Relaxed structures: CdZn4Te5

In CdZn4Te5, one Cd atom in 5 was replaced by Li or In. All runs used one cell of 50 atoms, in which the atoms and the lattice relaxed.

Li substituting for Cd in CdZn4Te5 (Cm), 1 in 5, relaxed in r2SCAN:
50
Lattice="5.2493 0 -9.3307 -7.2505 -10.9021 -0.0184 -7.2505 10.9021 -0.0184" pbc="T T T"
Zn -3.959 4.357 -8.458
Zn -4.038 -4.361 -8.402
Zn 3.291 -2.177 -8.439
Zn -4.017 -0.006 -8.448
Zn 3.234 2.186 -8.43
Te -1.401 -8.738 -8.11
Te -1.408 -4.361 -8.116
Te -1.401 0.016 -8.11
Te -1.383 4.479 -8.075
Te -1.383 8.603 -8.075
Cd -7.927 -0.074 -6.584
Cd -0.676 2.255 -6.565
Li -7.895 -4.361 -6.526
Cd -0.653 -2.176 -6.526
Cd -7.903 4.357 -6.545
Te -5.149 -8.714 -6.052
Te -5.226 -4.361 -6.061
Te -5.149 -0.008 -6.052
Te -5.13 4.366 -6.063
Te -5.13 8.717 -6.063
Zn -4.587 -6.498 -4.685
Zn -4.587 -2.224 -4.685
Zn -11.832 -0.003 -4.682
Zn -4.582 2.183 -4.664
Zn -4.532 6.541 -4.645
Te -9.217 -4.361 -4.143
Te -2.012 -2.179 -4.059
Te -9.257 -0.011 -4.084
Te -2.007 2.192 -4.066
Te -9.262 4.359 -4.078
Zn -8.606 -6.498 -2.753
Zn -8.606 -2.224 -2.753
Zn -1.333 0.008 -2.726
Zn -8.583 2.173 -2.744
Zn -8.577 6.541 -2.737
Te -5.958 -6.542 -2.396
Te -5.958 -2.18 -2.396
Te 1.3 -0.002 -2.37
Te -5.95 2.183 -2.388
Te -5.942 6.541 -2.392
Zn -5.282 -8.718 -1.036
Zn -5.284 -4.361 -1.044
Zn -5.282 -0.004 -1.036
Zn -5.31 4.36 -0.996
Zn -5.31 8.723 -0.996
Te -9.953 -2.187 -0.463
Te -9.943 2.179 -0.467
Te -2.698 -4.361 -0.447
Te -2.693 0.001 -0.449
Te -2.702 4.368 -0.444

Li substituting for Cd in CdZn4Te5 (Cm), 1 in 5, relaxed in PBEsol:
50
Lattice="5.2047 0 -9.2492 -7.1892 -10.8112 -0.0185 -7.1892 10.8112 -0.0185" pbc="T T T"
Zn 3.264 -2.158 -8.366
Zn -3.984 -0.007 -8.373
Zn 3.206 2.169 -8.355
Zn -3.925 4.32 -8.384
Zn -4.003 -4.324 -8.328
Te -1.388 -8.667 -8.034
Te -1.394 -4.324 -8.042
Te -1.388 0.018 -8.034
Te -1.367 4.458 -7.998
Te -1.367 8.516 -7.998
Li -7.826 -4.324 -6.458
Cd -0.648 -2.157 -6.469
Cd -7.863 -0.079 -6.53
Cd -0.674 2.241 -6.512
Cd -7.837 4.32 -6.488
Te -5.112 -8.64 -6
Te -5.191 -4.324 -6.01
Te -5.112 -0.009 -6
Te -5.09 4.33 -6.013
Te -5.09 8.644 -6.013
Zn -4.549 -6.445 -4.644
Zn -4.549 -2.204 -4.644
Zn -11.736 -0.002 -4.644
Zn -4.547 2.165 -4.625
Zn -4.498 6.487 -4.606
Te -9.138 -4.324 -4.115
Te -9.179 -0.012 -4.054
Te -1.995 -2.16 -4.027
Te -1.99 2.175 -4.036
Te -9.184 4.322 -4.045
Zn -8.533 -6.444 -2.73
Zn -8.533 -2.205 -2.73
Zn -1.32 0.01 -2.706
Zn -8.509 2.153 -2.724
Zn -8.502 6.487 -2.715
Te -5.908 -6.487 -2.375
Te -5.908 -2.162 -2.375
Te -5.899 2.164 -2.366
Te -5.891 6.487 -2.37
Te 1.29 -0.001 -2.347
Zn -5.236 -8.644 -1.025
Zn -5.238 -4.324 -1.034
Zn -5.236 -0.005 -1.025
Zn -5.263 4.322 -0.987
Zn -5.263 8.651 -0.987
Te -9.867 -2.17 -0.459
Te -9.857 2.161 -0.464
Te -2.674 -4.324 -0.443
Te -2.668 0.001 -0.445
Te -2.678 4.332 -0.441

In substituting for Cd in CdZn4Te5 (Cm), 1 in 5, relaxed in r2SCAN:
50
Lattice="5.2963 0 -9.3973 -7.2948 -10.9423 -0.007 -7.2948 10.9423 -0.007" pbc="T T T"
Zn -3.984 -4.377 -8.518
Zn 3.239 -2.182 -8.504
Zn -4.025 0.006 -8.485
Zn 3.27 2.182 -8.478
Zn -4.056 4.37 -8.511
Te -1.399 -8.757 -8.17
Te -1.37 -4.377 -8.179
Te -1.399 0.003 -8.17
Te -1.425 4.339 -8.22
Te -1.425 8.792 -8.22
Cd -0.657 -2.185 -6.567
Cd -7.949 0 -6.571
Cd -0.654 2.189 -6.564
Cd -7.952 4.373 -6.574
In -7.921 -4.377 -6.532
Te -5.163 -8.752 -6.088
Te -5.015 -4.377 -6.07
Te -5.163 -0.002 -6.088
Te -5.163 4.375 -6.095
Te -5.163 8.756 -6.095
Zn -4.576 -6.589 -4.66
Zn -4.576 -2.164 -4.66
Zn -11.903 0.003 -4.691
Zn -4.608 2.186 -4.684
Zn -4.65 6.565 -4.678
Te -1.998 -2.178 -4.077
Te -9.315 -0.003 -4.095
Te -2.02 2.191 -4.088
Te -9.293 4.367 -4.084
Te -9.391 -4.377 -3.979
Zn -8.639 -6.587 -2.713
Zn -8.639 -2.167 -2.713
Zn -1.333 0.007 -2.731
Zn -8.628 2.181 -2.738
Zn -8.64 6.565 -2.737
Te -5.988 -6.566 -2.404
Te -5.988 -2.188 -2.404
Te 1.312 0.008 -2.405
Te -5.983 2.18 -2.412
Te -6.002 6.565 -2.394
Zn -5.303 4.368 -1.062
Zn -5.303 8.762 -1.062
Zn -5.316 -8.756 -1.036
Zn -5.308 -4.377 -1.045
Zn -5.316 0.002 -1.036
Te -2.717 -4.377 -0.457
Te -2.721 0.01 -0.457
Te -10.015 2.178 -0.464
Te -10.009 -2.18 -0.439
Te -2.714 4.369 -0.432

In substituting for Cd in CdZn4Te5 (Cm), 1 in 5, relaxed in PBEsol:
50
Lattice="5.2507 0 -9.3123 -7.2347 -10.8568 -0.0085 -7.2347 10.8568 -0.0085" pbc="T T T"
Zn -3.959 -4.343 -8.444
Zn 3.207 -2.166 -8.425
Zn -3.992 0.006 -8.412
Zn 3.243 2.166 -8.404
Zn -4.028 4.337 -8.434
Te -1.387 -8.69 -8.092
Te -1.365 -4.343 -8.098
Te -1.387 0.005 -8.092
Te -1.415 4.299 -8.143
Te -1.415 8.73 -8.143
In -7.86 -4.343 -6.486
Cd -0.654 -2.167 -6.509
Cd -7.882 0.003 -6.508
Cd -0.648 2.169 -6.5
Cd -7.889 4.338 -6.517
Te -5.125 -8.684 -6.036
Te -4.989 -4.343 -6.015
Te -5.125 -0.001 -6.036
Te -5.127 4.339 -6.04
Te -5.127 8.689 -6.04
Zn -11.808 0.004 -4.651
Zn -4.545 -6.541 -4.618
Zn -4.545 -2.145 -4.618
Zn -4.574 2.168 -4.642
Zn -4.613 6.514 -4.644
Te -9.24 0 -4.062
Te -2.006 2.171 -4.053
Te -9.22 4.335 -4.054
Te -9.307 -4.343 -3.958
Te -1.985 -2.163 -4.045
Zn -8.561 -6.538 -2.698
Zn -8.561 -2.148 -2.698
Zn -1.322 0.004 -2.708
Zn -8.556 2.168 -2.717
Zn -8.568 6.514 -2.719
Te -5.937 -6.516 -2.378
Te -5.937 -2.17 -2.378
Te 1.3 0.006 -2.379
Te -5.935 2.166 -2.387
Te -5.95 6.514 -2.375
Zn -5.253 4.337 -1.054
Zn -5.253 8.691 -1.054
Zn -5.27 -8.69 -1.025
Zn -5.263 -4.343 -1.031
Zn -5.27 0.004 -1.025
Te -2.692 -4.343 -0.453
Te -2.696 0.009 -0.452
Te -9.93 2.162 -0.461
Te -9.922 -2.164 -0.442
Te -2.687 4.335 -0.434
